Computed properties of Ti2RuIrO8 (Cmm2)

The starting structure is that of RuO2 (P4_2/mnm), with 1/2 of the Ru replaced by Ti and 1/4 of the Ru replaced by Ir in one ordered arrangement.

How was it computed?
The geometry is from PBE (VASP, 520 eV cutoff) under symmetry constraints. Values from the machine-learned potential SevenNet-0 follow a separate relaxation.

Computing times, on virtual CPUs of a shared server
Method | k-points | One run
PBE (VASP) | 7×7×6 | 3.4 min on 12 CPUs
revTPSS (VASP) | 7×7×6 | 12 min on 16 CPUs
SevenNet-0 | n/a | under 1 s on 1 CPU
One run is the wall time to compute the 12-atom cell from scratch, at fixed geometry with those k-points, plus any analysis of its bands, orbitals and charges, which differs between methods.

The density of states is a broadened average over interpolated bands, and can be 20% or more from the value at the Fermi level itself. PBE often misses the gap of magnetic compounds like this one. The spins were started parallel, and another order may lie lower.

What does the calculation predict?
Formation energy (eV/atom): PBE gives −1.933, SevenNet-0 gives −1.937
Spin moment per atom (μB): PBE gives 0.07
Volume per atom (Å³): PBE gives 10.79, SevenNet-0 gives 10.96
Bulk modulus (GPa): SevenNet-0 gives 222
Density of states within 0.4 eV of E_F (states/eV per atom): PBE gives 0.43

It has no band gap in PBE, and the states at the Fermi level are mainly Ru d, O p and Ir d.

What is known of its stability?
At 0 K, SevenNet-0 finds no imaginary vibration in a supercell of 48 atoms.

Where are the atoms?
{"space_group": "Cmm2 (No. 35)", "abc_angstrom": [6.589, 6.591, 5.965], "angles": [90, 90, 90], "sites": [["O", "4e", 0, 0.204, 0.2595], ["O", "4d", 0.3, 0, 0.9945], ["O", "4e", 0, 0.2012, 0.749], ["O", "4d", 0.2981, 0, 0.5005], ["Ti", "2b", 0, 0.5, 0.7346], ["Ti", "2a", 0, 0, 0.5086], ["Ru", "2b", 0, 0.5, 0.242], ["Ir", "2a", 0, 0, 0.0077]]}